Relaxed structures: NaLiBa2Bi2

In NaLiBa2Bi2, every Bi atom was replaced by P, As or Sb. Each began in the structure of NaLiBa2Bi2, and the atoms and the lattice relaxed within its symmetry.

NaLiBa2Sb2 (P-62m), held on the lattice of NaLiBa2Bi2, relaxed in PBE (VASP):
{"group": "P-62m", "cell": {"a": 8.552, "c": 10.252}, "sites": [["Ba", "6i", 0, 0.4179, 0.2442], ["Li", "3f", 0, 0.7703, 0], ["Na", "3g", 0, 0.7586, 0.5], ["Sb", "2c", "1/3", "2/3", 0], ["Sb", "2d", "1/3", "2/3", 0.5], ["Sb", "2e", 0, 0, 0.2297]]}
